Relaxed structures: BaFe2O4

In BaFe2O4, every O atom was replaced by S or Se. Each began in the structure of BaFe2O4, and the atoms and the lattice relaxed within its symmetry.

BaFe2O4 (P6322), spin-polarized, unstable to distortion according to a learned potential, relaxed in PBEsol (VASP):
{"group": "P6_322", "cell": {"a": 5.298, "c": 8.886}, "sites": [["Ba", "2b", 0, 0, 0.25], ["Fe", "4f", "1/3", "2/3", 0.0462], ["O", "2c", "1/3", "2/3", 0.25], ["O", "6g", 0, 0.3249, 0]]}
